Trigonal Eu2ZnGe3 from first principles

The starting structure is Materials Project mp-1095470.

Method
VASP relaxed the atoms and the lattice in PBE+U, with PBE PAW potentials (Zn, Ge_d, Eu), a 520 eV cutoff, Gaussian smearing of 0.1 eV, U = 6 eV on Eu f and 7×7×1 k-points along the computed cell's own vectors. The spins are collinear and spin–orbit coupling is left out, so no moment has an orbital part. An atom's moment is the part within a sphere round it, so the atoms' moments needn't add up to the cell's. In a test, a search of spin orders like the one below ended with antiparallel spins for three in four known antiferromagnets, and with parallel ones for seven in eight ferromagnets.

Computing times, on virtual CPUs of a shared server
Method | k-points | Work | Runs | Total CPU time
PBE+U (VASP) | 7×7×1 | 1 cell of 24 atoms, relaxed | 10 | 49 h
A total includes any relaxation, mostly from another method's geometry, and further runs for band edges, spin states, other properties or references, whose cells and meshes can differ.

The relaxed crystal lies within 0.1 Å of the higher symmetry P63/mmc. In a test of crystals so near a higher symmetry, about one in twenty had stopped over 1 meV per atom short of its minimum. The PBE+U formation energy is against the pure elements, each relaxed by the same method, and has no fitted corrections. In a test on known compounds, such values lay typically 0.05 eV per atom from measured enthalpies, and over 0.18 in one case of ten. It doesn't show whether the crystal is stable against other compounds.

Structure
The crystal is trigonal (P-3m1). Its 24-atom cell in JSON:
{"lattice_angstrom": [[4.3023, 0.0, 0.0], [-2.1511, 3.7259, 0.0], [0.0, 0.0, 36.6535]], "species": ["Zn", "Zn", "Zn", "Zn", "Ge", "Ge", "Ge", "Ge", "Ge", "Ge", "Ge", "Ge", "Ge", "Ge", "Ge", "Ge", "Eu", "Eu", "Eu", "Eu", "Eu", "Eu", "Eu", "Eu"], "fractional": [[0.3333, 0.6667, 0.1251], [0.6667, 0.3333, 0.3749], [0.3333, 0.6667, 0.6251], [0.6667, 0.3333, 0.8749], [0.3333, 0.6667, 0.375], [0.6667, 0.3333, 0.125], [0.3333, 0.6667, 0.2375], [0.6667, 0.3333, 0.2625], [0.6667, 0.3333, 0.4875], [0.3333, 0.6667, 0.0125], [0.3333, 0.6667, 0.875], [0.6667, 0.3333, 0.625], [0.3333, 0.6667, 0.7375], [0.6667, 0.3333, 0.7625], [0.6667, 0.3333, 0.9875], [0.3333, 0.6667, 0.5125], [0.0, 0.0, 0.1852], [0.0, 0.0, 0.3148], [0.0, 0.0, 0.4351], [0.0, 0.0, 0.0649], [0.0, 0.0, 0.6852], [0.0, 0.0, 0.8148], [0.0, 0.0, 0.9351], [0.0, 0.0, 0.5649]]}

Spin moments in μB, in the same order of atoms:
PBE+U: 0.00 0.00 0.00 0.00 −0.04 −0.04 −0.02 −0.02 0.02 0.02 0.04 0.04 0.02 0.02 −0.02 −0.02 6.73 6.73 6.74 6.74 −6.73 −6.73 −6.74 −6.74

Results
Net spin moment of the 24-atom cell: PBE+U gives 0.00 μB
Formation energy: PBE+U gives −0.541 eV/atom
Volume: PBE+U gives 24.48 Å³ per atom

In PBE+U the state given has antiparallel spins that cancel, and no gap or one of under 0.1 eV. Its spins started with sizes of 7 μB on Eu. The cell was doubled to hold this order. The crystal was first relaxed from a start with parallel spins, and two other patterns of signs were then tried at that geometry. The lower lay 1 meV per atom of Eu below the first state, so it was relaxed in its turn and is the one given. The first had parallel spins, with a net moment of 56.42 μB for this cell. So small a difference leaves the true order open. The relaxation kept the symmetry of the atoms and their starting spins. Any distortions of under 0.02 Å were then averaged out. The crystal started in the space group P63/mmc and ended in P-3m1. That change may belong to this one state at 0 K, and need not be seen in a sample.